YRuAl (P-6m2)

YRuAl was modelled from YRuGa (P-6m2) by replacing Ga by Al.

Structure relaxed by r2SCAN in our DFT code. Relaxed separately: PBEsol (our DFT code).

Computing times, on virtual CPUs of a shared AMD EPYC server
Method | k-points | One run
r2SCAN (our DFT code) | 10×10×11 | 34 s on 1 CPU
PBEsol (our DFT code) | 10×10×11 | 15 s on 1 CPU
r2SCAN+SOC (our DFT code) | 10×10×11 | 46 s on 1 CPU
HSE06 (our DFT code) | 8×8×9 | 56 s on 2 CPUs
HSE12s+SOC (our DFT code) | 8×8×9 | 98 s on 8 CPUs
RPA@r2SCAN (VASP) | n/a | not given
PBEsol+DMFT (w2dynamics) | 18×16×16 | not given
One run is the wall time to compute the 3-atom cell from scratch, at fixed geometry with those k-points, plus any analysis of its bands, orbitals and charges, which differs between methods. The RPA's time for a cell covers about twenty starts of its program, on the primitive cell and several k-meshes, which count as one run. DMFT's k-points and times are for primitive cells, which can have fewer atoms, and one run covers its bands and all the iterations of its loop.

A machine-learned potential finds that this structure, once disturbed, distorts and gains at least 6 meV per atom. The plasma energy is the unscreened one, from the bands' slopes on the Fermi surface, which was sampled on a fine grid of its own, and not on the k-mesh. It is not the plasmon's energy, which is shifted by transitions between bands. Among metals that have been measured, Drude fits to optical data mostly come within 10% of such values for simple and noble metals. They are up to about 40% lower for transition metals and their compounds, and lower still for strongly correlated ones. The mean over directions is a root mean square, and can be far from the value in any one direction: here the values in the basal plane and along c differ by a factor of up to 1.9. The product ρλ of resistivity and mean free path follows from the Fermi surface alone, which was sampled on a fine grid of its own, and not on the k-mesh. It assumes one mean free path λ for all electrons, and gives neither ρ nor λ by itself. The smaller it is, the less resistivity a thin film's or wire's surfaces add. As a guide to real films it is rough: among metals that have been measured, fits to resistivity against thickness match it for some, and are larger for most, at times tenfold. The mean over directions is a harmonic one, and can be far from the value in any one direction: here the values in the basal plane and along c differ by a factor of up to 2.8.

Property | Method and value
Formation energy (eV/atom) | r2SCAN gives −0.463, PBEsol gives −0.386
Volume per atom (Å³) | r2SCAN gives 19.72, PBEsol gives 19.14
Drude plasma energy (mean over directions), in eV | r2SCAN gives 4.95, PBEsol gives 4.95
Resistivity times mean free path, ρλ (mean over directions), in 10⁻¹⁶ Ω m² | r2SCAN gives 11.5, PBEsol gives 10.9

It has no band gap in r2SCAN, and the states at the Fermi level are mainly Ru d, Y d and Al p. It has none in HSE06 or HSE12s+SOC either. Local-orbital vdW-DF2 in the program SIESTA disagrees on the volume per atom, giving 21.29 Å³. Dynamical mean-field theory (PBEsol+DMFT in w2dynamics; U = 4.7 eV and J = 0.62 eV on Ru d) describes the paramagnet at 600 K. Such results depend on U and J. The paramagnet is a Fermi liquid. It has a mass enhancement of 1.1 and no large unscreened d moment.

At 0 K, PBEsol finds no imaginary vibration at the zone centre, though the machine-learned potential PET-OMAD-S finds it unstable, with imaginary vibration in a supercell of 24 atoms (down to 37i cm⁻¹). The RPA's numerical error is about 5 meV per atom in a crystal with a clear gap and 15 in one without, or at times three times that, so it doesn't resolve smaller differences. In RPA@r2SCAN (VASP), at the r2SCAN geometry, this crystal's formation energy from the elements is −0.442 eV/atom.

The crystal is hexagonal, P-6m2 (No. 187), with a = 4.338 Å, c = 3.630 Å. Its sites are Al 1f (2/3, 1/3, 1/2); Y 1a (0, 0, 0); Ru 1d (1/3, 2/3, 1/2).